Monoclinic Ta2Nb2C5 from first principles

Ta2Nb2C5 was modelled from Ta4N5 (I4/m) by replacing N by C, then replacing 50% of the Ta by Nb in an ordered pattern.

How was it computed?
Structure relaxed by r2SCAN in the program VASP. Also run on that structure: PBEsol+SOC (GPAW). Relaxed separately: PBEsol (VASP).

Computing times, on virtual CPUs of a shared Intel Xeon server
Method | k-points | One run
r2SCAN (VASP) | 9×9×9 | not given
r2SCAN (GPAW) | 9×9×9 | 6.4 min on 8 CPUs
PBEsol (VASP) | 9×9×9 | not given
PBEsol+SOC (GPAW) | 9×9×9 | 3.9 min on 8 CPUs
mBEEF (VASP) | 9×9×9 | not given
LAK (VASP) | 9×9×9 | not given
One run is the wall time to compute the 9-atom cell from scratch, at fixed geometry with those k-points, plus any analysis of its bands, orbitals and charges, which differs between methods.

The formation energy's elemental references include diamond-cubic C. The density of states is a broadened average over interpolated bands, and can be 20% or more from the value at the Fermi level itself.

Where are the atoms?
The crystal is monoclinic (Cm). Its primitive cell in JSON:
{"lattice_angstrom": [[-3.5302, 3.5307, 2.1906], [3.5302, -3.5307, 2.1906], [3.5297, 3.5301, -2.1906]], "species": ["C", "C", "C", "C", "C", "Ta", "Ta", "Nb", "Nb"], "fractional": [[0.0009, 0.9998, 0.0007], [0.1921, 0.6064, 0.7985], [0.8091, 0.392, 0.201], [0.3912, 0.1911, 0.5823], [0.6055, 0.808, 0.4136], [0.1052, 0.2926, 0.3979], [0.292, 0.8948, 0.1868], [0.8951, 0.7101, 0.6052], [0.7089, 0.1052, 0.8141]]}

What does the calculation predict?
Property | Method and value
Formation energy (eV/atom) | r2SCAN gives −0.225, PBEsol gives −0.111
Volume per atom (Å³) | r2SCAN gives 12.13, PBEsol gives 11.84
Density of states within 0.4 eV of E_F (states/eV per atom) | r2SCAN gives 0.35, PBEsol gives 0.39, PBEsol+SOC gives 0.39

It has no band gap in r2SCAN, and the states at the Fermi level are mainly C p, Nb d and Ta d.

What is known of its stability?
At 0 K, the machine-learned potential PET-OMat-S finds no imaginary vibration in a supercell of 72 atoms.